Relaxed structures: LiHFePO5

One point defect at a time was put into LiHFePO5: O vacancy (site 1 of 5); O vacancy (site 5 of 5). The perfect cell has 36 atoms. Its lattice was held, and the atoms relaxed.

LiHFePO5 (P-1), spin-polarized, not the ground state, relaxed in PBE (Quantum ESPRESSO):
{"group": "P-1", "cell": {"a": 5.167, "b": 5.424, "c": 7.433, "alpha": 106.08, "beta": 109.21, "gamma": 98.14}, "sites": [["Fe", "1a", 0, 0, 0], ["Fe", "1b", 0, 0, 0.5], ["H", "2i", 0.3615, 0.0676, 0.3435], ["Li", "2i", 0.2517, 0.6079, 0.1751], ["O", "2i", 0.1149, 0.6547, 0.8822], ["O", "2i", 0.1634, 0.9526, 0.278], ["O", "2i", 0.2669, 0.7881, 0.6184], ["O", "2i", 0.3123, 0.3416, 0.6657], ["O", "2i", 0.3662, 0.2445, 0.0693], ["P", "2i", 0.3233, 0.6366, 0.7701]]}

A neutral O vacancy (site 1 of 5) in LiHFePO5 (P-1), 36-atom cell, spin-polarized, not the ground state, relaxed in PBE (Quantum ESPRESSO):
35
Lattice="-4.3977 -5.371 0.0249 2.7598 -2.4288 6.5696 -3.177 2.9385 6.6031" pbc="T T T"
O 0.174 -0.943 1.798
O -2.216 -2.663 2.197
H -3.447 -5.872 2.269
Fe -1.234 -1.242 3.289
O -0.061 -2.67 4.003
O -5.13 -2.656 4.087
H -3.439 -1.959 4.342
O -0.269 0.2 4.374
O -2.661 -1.499 4.769
P 0.062 -3.814 5.021
P -5.093 -3.841 5.085
Li -2.868 -5.299 5.417
Li -3.619 0.108 5.427
O -1.276 -4.017 5.814
O -2.065 1.362 5.79
O 1.21 -3.513 6.036
O -3.971 -3.593 6.14
Fe -2.437 -2.443 6.587
O -0.913 -1.276 7.043
O -6.052 -1.336 7.086
O -2.814 -6.24 7.3
O -3.582 -0.896 7.417
Li -1.243 -4.966 7.707
Li -2.044 0.367 7.808
P 0.24 -1.044 8.067
P -4.947 -1.067 8.153
O -2.221 -3.375 8.421
O -4.556 -5.088 8.809
H -1.447 -2.91 8.847
O 0.301 -2.228 9.057
O -4.912 -2.239 9.176
Fe -3.636 -3.672 9.901
O -2.676 -2.218 10.964
H -4.776 -3.949 11.446
Fe -0.426 0.492 13.145

A neutral O vacancy (site 5 of 5) in LiHFePO5 (P-1), 36-atom cell, spin-polarized, not the ground state, relaxed in PBE (Quantum ESPRESSO):
35
Lattice="-4.3977 -5.371 0.0249 2.7598 -2.4288 6.5696 -3.177 2.9385 6.6031" pbc="T T T"
O 0.219 -1.017 1.82
O -2.167 -2.662 2.213
H -3.444 -5.92 2.322
Fe -1.172 -1.272 3.351
O 0.037 -2.653 4.146
O -5.042 -2.633 4.081
O -4.59 -5.141 4.386
H -3.452 -1.92 4.423
Li -3.338 0.329 4.633
O -2.651 -1.477 4.831
P 0.104 -3.857 5.118
P -5.037 -3.821 5.074
Li -2.842 -5.319 5.474
O -2.036 1.365 5.724
O -1.269 -4.08 5.834
O -3.978 -3.579 6.193
O 1.182 -3.585 6.199
Fe -2.371 -2.494 6.557
Fe 2.703 -2.464 6.599
O -6.033 -1.351 7.063
O -0.974 -1.228 7.151
O -2.844 -6.276 7.446
Li -1.713 0.633 7.588
Li -1.306 -4.963 7.774
P -4.979 -1.087 8.174
P 0.195 -1.028 8.18
O -2.242 -3.341 8.421
H -1.458 -2.888 8.835
O -4.577 -5.049 8.87
O -4.871 -2.242 9.191
O 0.205 -2.181 9.222
Fe -3.581 -3.658 9.953
H -1.401 0.984 10.94
O -2.598 -2.193 10.975
O -5.026 -3.945 11.414
